Relaxed structures: Ge5Si2

The amount of Sb in Ge5Si2 was varied, by putting it in place of one Ge atom (site 1 of 5) in cells of 28 and 14 atoms. In each cell the atoms and the lattice relaxed.

Ge5Si2 (C2/m), relaxed in PBEsol (GPAW):
{"group": "C2/m", "cell": {"a": 13.152, "b": 3.971, "c": 11.89, "beta": 95.78}, "sites": [["Ge", "4i", 0.0188, 0.5, 0.1932], ["Ge", "4i", 0.0892, 0, 0.4771], ["Ge", "4i", 0.1612, 0.5, 0.7665], ["Ge", "4i", 0.1986, 0, 0.6575], ["Ge", "4i", 0.2297, 0, 0.0537], ["Si", "4i", 0.0519, 0, 0.0867], ["Si", "4i", 0.1233, 0.5, 0.3718]]}

Ge5Si2 (C2/m), relaxed in RPBE (VASP):
{"group": "C2/m", "cell": {"a": 13.428, "b": 4.053, "c": 12.14, "beta": 95.8}, "sites": [["Ge", "4i", 0.019, 0.5, 0.1926], ["Ge", "4i", 0.0892, 0, 0.4761], ["Ge", "4i", 0.1614, 0.5, 0.7663], ["Ge", "4i", 0.1991, 0, 0.657], ["Ge", "4i", 0.2291, 0, 0.0536], ["Si", "4i", 0.0516, 0, 0.086], ["Si", "4i", 0.123, 0.5, 0.3712]]}

Sb substituting for Ge (site 1 of 5) in Ge5Si2 (C2/m), 5% Sb, relaxed in PBEsol (GPAW):
28
Lattice="-6.6302 2.024 -0.0082 -0.0214 8.0251 0.0278 1.1665 3.9679 -11.8485" pbc="T T T"
Ge -2.496 5.973 -11.238
Ge -2.505 9.999 -11.214
Si -4.876 5.994 -10.836
Si -4.883 10.015 -10.8
Ge -5.445 8 -9.584
Ge -5.455 12.018 -9.552
Ge -1.239 5.957 -9.122
Ge -1.256 10.039 -9.093
Ge -1.946 7.988 -7.947
Ge -1.868 3.987 -7.798
Si -4.249 4.032 -7.475
Si -4.294 7.986 -7.462
Ge -4.832 6 -6.187
Ge -4.68 10.022 -6.22
Ge -0.62 4 -5.665
Sb -0.642 8.013 -5.638
Si -1.232 2.112 -4.312
Si -1.249 5.881 -4.306
Ge -3.633 6.011 -4.034
Ge -3.629 10.045 -3.991
Ge -4.241 4.019 -2.74
Ge -4.236 8.016 -2.747
Ge -0.025 2.015 -2.227
Ge -0.027 6.006 -2.23
Si -0.604 4.012 -0.982
Si -0.619 8.017 -0.995
Ge -2.99 4.024 -0.616
Ge -3.003 8.032 -0.622

Sb substituting for Ge (site 1 of 5) in Ge5Si2 (C2/m), 5% Sb, relaxed in RPBE (VASP):
28
Lattice="-6.7917 2.0647 0.0039 -0.0159 8.2065 0.0296 1.2197 4.0568 -12.1249" pbc="T T T"
Ge -2.54 6.106 -11.493
Ge -2.546 10.222 -11.47
Si -4.975 6.124 -11.084
Si -4.976 10.234 -11.052
Ge -5.557 8.176 -9.803
Ge -5.557 12.282 -9.773
Ge -1.253 6.091 -9.325
Ge -1.263 10.264 -9.299
Ge -1.985 8.168 -8.119
Ge -1.907 4.075 -7.97
Si -4.336 4.116 -7.649
Si -4.381 8.164 -7.634
Ge -4.781 10.245 -6.365
Ge -4.934 6.13 -6.335
Ge -0.624 4.089 -5.779
Sb -0.64 8.193 -5.757
Si -1.25 2.152 -4.404
Si -1.265 6.019 -4.397
Ge -3.699 6.143 -4.125
Ge -3.69 10.267 -4.081
Ge -4.334 4.107 -2.798
Ge -4.327 8.193 -2.802
Ge -0.023 2.058 -2.273
Ge -0.023 6.141 -2.272
Si -0.612 4.1 -0.997
Si -0.627 8.198 -1.006
Ge -3.049 4.112 -0.622
Ge -3.061 8.213 -0.625

Sb substituting for Ge (site 1 of 5) in Ge5Si2 (C2/m), 10% Sb, relaxed in PBEsol (GPAW):
14
Lattice="0.0006 -4.0289 -0.0003 -6.6758 2.0153 0.0021 1.2174 -0.0011 -11.9672" pbc="T T T"
Ge -2.48 -2.015 -11.37
Si -4.859 -2.015 -10.916
Ge -5.43 0 -9.683
Ge -1.198 -2.015 -9.26
Ge -1.91 -0.001 -8.045
Si -4.255 -0.001 -7.575
Ge -4.655 -2.015 -6.306
Sb -0.604 0.001 -5.715
Si -1.273 -2.014 -4.237
Ge -3.657 -2.014 -4.052
Ge -4.264 0 -2.775
Ge -0.001 -2.014 -2.193
Si -0.61 0 -0.981
Ge -3.009 0 -0.648

Sb substituting for Ge (site 1 of 5) in Ge5Si2 (C2/m), 10% Sb, relaxed in RPBE (VASP):
14
Lattice="-0.0004 -4.1114 0.0004 -6.8414 2.055 0.0169 1.2747 0.0013 -12.2705" pbc="T T T"
Ge -2.523 -2.055 -11.645
Si -4.957 -2.055 -11.194
Ge -5.539 0.001 -9.929
Ge -1.208 -2.055 -9.483
Ge -1.942 0.001 -8.226
Si -4.334 0.001 -7.777
Ge -4.76 -2.055 -6.477
Sb -0.609 -0.001 -5.83
Si -1.304 -2.056 -4.324
Ge -3.73 -2.056 -4.158
Ge -4.364 0 -2.837
Ge -0.004 -2.056 -2.239
Si -0.623 0 -0.996
Ge -3.075 0 -0.656
